Relaxed structures: Mg2CdZnO4

One point defect at a time was put into Mg2CdZnO4: Mg vacancy (site 2 of 2); Zn vacancy; Mg-on-Cd antisite. The perfect cell has 32 atoms. Its lattice was held, and the atoms relaxed.

Mg2CdZnO4 (Cm), relaxed in r2SCAN:
{"group": "Cm", "cell": {"a": 12.097, "b": 3.329, "c": 5.798, "beta": 118.1}, "sites": [["Cd", "2a", 0.0011, 0.5, 0.8279], ["Mg", "2a", 0.2408, 0.5, 0.4076], ["Mg", "2a", 0.2559, 0, 0.9246], ["O", "2a", 0.1909, 0, 0.5315], ["O", "2a", 0.2045, 0.5, 0.0349], ["O", "2a", 0.4237, 0.5, 0.5663], ["O", "2a", 0.4422, 0, 0.1291], ["Zn", "2a", 0.0015, 0, 0.3387]]}

A neutral Mg vacancy (site 2 of 2) in Mg2CdZnO4 (Cm), 32-atom cell, spin-polarized, relaxed in r2SCAN:
31
Lattice="0 6.6583 0 2.7666 -3.3292 -5.0957 -9.4254 -3.3292 -5.0031" pbc="T T T"
O -5.279 -4.703 -8.353
O -5.279 -1.955 -8.353
Mg -5.159 -3.329 -6.991
Zn -2.29 -1.731 -6.77
Zn -2.29 1.731 -6.77
O -3.331 -3.329 -6.242
O -2.691 0 -6.037
O -6.719 -3.329 -5.757
O -0.49 -1.74 -5.847
O -0.49 1.74 -5.847
O -6.924 0 -5.61
Mg -0.792 0 -4.844
Mg -0.563 3.329 -4.683
Mg -6.705 -1.686 -4.642
Mg -6.705 1.686 -4.642
Cd -3.866 0 -4.291
Cd 2.207 -1.642 -4.217
Cd 2.207 1.642 -4.217
Cd -3.77 3.329 -4.091
O 0.917 0 -3.703
O -5.049 -1.663 -3.616
O -5.049 1.663 -3.616
O 1.063 3.329 -3.596
O -1.938 0 -3.194
O -1.842 3.329 -3.158
Mg -1.814 1.63 -2.114
Mg -1.814 5.028 -2.114
Zn 0.921 0 -1.754
Zn 0.909 3.329 -1.679
O -0.035 1.645 -1.238
O -0.035 5.013 -1.238

A neutral Mg vacancy (site 2 of 2) in Mg2CdZnO4 (Cm), 32-atom cell, spin-polarized, relaxed in PBE:
31
Lattice="0 6.7339 0 2.7924 -3.367 -5.1567 -9.5381 -3.367 -5.0763" pbc="T T T"
O -5.34 -4.822 -8.45
O -5.34 -1.912 -8.45
Mg -5.247 -3.367 -7.147
Zn -2.336 -1.74 -6.862
Zn -2.336 1.74 -6.862
Zn -8.612 0 -6.764
O -3.391 -3.367 -6.363
O -2.722 0 -6.084
O -0.513 -1.759 -5.92
O -0.513 1.759 -5.92
O -6.797 -3.367 -5.848
O -7.021 0 -5.665
Mg -0.796 0 -4.9
Mg -6.793 -1.714 -4.702
Mg -6.793 1.714 -4.702
Mg -0.571 3.367 -4.744
Cd -3.91 0 -4.32
Cd 2.264 -1.672 -4.246
Cd 2.264 1.672 -4.246
Cd -3.812 3.367 -4.194
O 0.948 0 -3.753
O -5.1 -1.691 -3.671
O -5.1 1.691 -3.671
O 1.07 3.367 -3.638
O -1.953 0 -3.232
O -1.88 3.367 -3.212
Mg -1.85 1.655 -2.142
Mg -1.85 5.079 -2.142
Zn 0.93 0 -1.771
O -0.056 1.663 -1.256
O -0.056 5.071 -1.256

A neutral Zn vacancy in Mg2CdZnO4 (Cm), 32-atom cell, spin-polarized, relaxed in r2SCAN:
31
Lattice="0 6.6583 0 2.7666 -3.3292 -5.0957 -9.4254 -3.3292 -5.0031" pbc="T T T"
Cd -7.149 -4.987 -9.164
Cd -7.149 -1.672 -9.164
O -5.185 -4.985 -8.263
O -5.185 -1.673 -8.263
Mg -5.14 -3.329 -7.171
Mg -5.075 0 -7.195
Zn -8.441 -3.329 -6.724
Zn -2.353 -1.675 -6.747
Zn -2.353 1.675 -6.747
O -3.352 -3.329 -6.309
O -3.279 0 -6.331
O -6.663 -3.329 -5.829
O -0.604 -1.677 -5.796
O -0.604 1.677 -5.796
O -6.22 0 -5.608
Mg -6.652 -1.668 -4.675
Mg -0.668 0 -4.694
Mg -6.652 1.668 -4.675
Mg -0.617 3.329 -4.66
Cd -3.979 0 -4.287
Cd -3.754 3.329 -4.183
O 1.014 0 -3.661
O 1.065 3.329 -3.677
O -5.023 -1.733 -3.57
O -5.023 1.733 -3.57
O -2.02 0 -3.239
O -1.868 3.329 -3.121
Mg -1.913 1.627 -2.098
Mg -1.913 5.032 -2.098
O -0.169 1.423 -1.173
O -0.169 5.235 -1.173

A neutral Zn vacancy in Mg2CdZnO4 (Cm), 32-atom cell, spin-polarized, relaxed in PBE:
31
Lattice="0 6.7339 0 2.7924 -3.367 -5.1567 -9.5381 -3.367 -5.0763" pbc="T T T"
Cd -7.24 -5.047 -9.315
Cd -7.24 -1.687 -9.315
O -5.262 -5.043 -8.368
O -5.262 -1.691 -8.368
Mg -5.23 -3.367 -7.266
Mg -5.16 0 -7.289
Zn -8.565 -3.367 -6.805
Zn -2.385 -1.696 -6.827
Zn -2.385 1.696 -6.827
O -3.415 -3.367 -6.398
O -3.339 0 -6.419
O -6.753 -3.367 -5.891
O -0.618 -1.692 -5.868
O -0.618 1.692 -5.868
O -6.281 0 -5.656
Mg -6.733 -1.694 -4.725
Mg -0.669 0 -4.749
Mg -6.733 1.694 -4.725
Mg -0.608 3.367 -4.715
Cd -4.024 0 -4.344
Cd -3.794 3.367 -4.245
O 1.036 0 -3.699
O 1.095 3.367 -3.746
O -5.076 -1.752 -3.615
O -5.076 1.752 -3.615
O -2.045 0 -3.284
O -1.896 3.367 -3.175
Mg -1.932 1.652 -2.128
Mg -1.932 5.082 -2.128
O -0.172 1.467 -1.204
O -0.172 5.267 -1.204

A neutral Mg-on-Cd antisite in Mg2CdZnO4 (Cm), 32-atom cell, relaxed in r2SCAN:
32
Lattice="0 6.6583 0 2.7666 -3.3292 -5.0957 -9.4254 -3.3292 -5.0031" pbc="T T T"
O -5.378 -4.994 -8.301
O -5.208 -1.665 -8.219
Mg -5.209 -3.348 -7.162
Mg -5.209 0.018 -7.162
Zn -2.407 -1.665 -6.763
Zn -8.483 -3.326 -6.724
Zn -8.483 -0.003 -6.724
Zn -2.371 1.665 -6.737
O -3.389 -3.341 -6.31
O -3.389 0.012 -6.31
O -6.696 -3.328 -5.781
O -0.598 -1.665 -5.827
O -6.696 -0.001 -5.781
O -0.56 1.665 -5.797
Mg -0.539 -0.018 -4.669
Mg -0.539 3.348 -4.669
Mg -6.739 -1.665 -4.643
Mg -6.692 1.665 -4.645
Mg 2.292 -1.665 -4.221
Cd -3.79 -0.012 -4.168
Cd 2.281 1.665 -4.208
Cd -3.79 3.341 -4.168
O 1.183 -0.127 -3.688
O 1.183 3.456 -3.688
O -5.059 -1.665 -3.596
O -5.019 1.665 -3.613
O -1.841 0.006 -3.158
O -1.841 3.323 -3.158
Mg -1.825 1.665 -2.054
Mg -1.826 4.994 -2.076
O -0.029 4.994 -1.245
O -0.049 1.665 -1.098

A neutral Mg-on-Cd antisite in Mg2CdZnO4 (Cm), 32-atom cell, relaxed in PBE:
32
Lattice="0 6.7339 0 2.7924 -3.367 -5.1567 -9.5381 -3.367 -5.0763" pbc="T T T"
Mg -7.221 -5.05 -9.348
O -5.448 -5.05 -8.413
O -5.279 -1.683 -8.331
Mg -5.281 -3.385 -7.261
Mg -5.281 0.018 -7.261
Zn -8.585 -3.363 -6.815
Zn -2.435 -1.683 -6.848
Zn -8.585 -0.004 -6.815
Zn -2.405 1.683 -6.826
O -3.443 -3.378 -6.397
O -3.443 0.011 -6.397
O -6.777 -3.367 -5.856
O -0.606 -1.683 -5.891
O -6.777 0 -5.856
O -0.574 1.683 -5.865
Mg -6.815 -1.683 -4.706
Mg -0.548 -0.017 -4.723
Mg -6.769 1.683 -4.707
Mg -0.548 3.384 -4.723
Cd 2.305 1.683 -4.263
Cd -3.833 -0.01 -4.23
Cd -3.833 3.377 -4.23
O -5.113 -1.683 -3.651
O 1.196 -0.127 -3.733
O -5.075 1.683 -3.663
O 1.196 3.494 -3.733
O -1.869 0.006 -3.2
O -1.869 3.361 -3.2
Mg -1.852 1.683 -2.084
Mg -1.857 5.05 -2.107
O -0.041 5.05 -1.265
O -0.061 1.683 -1.111
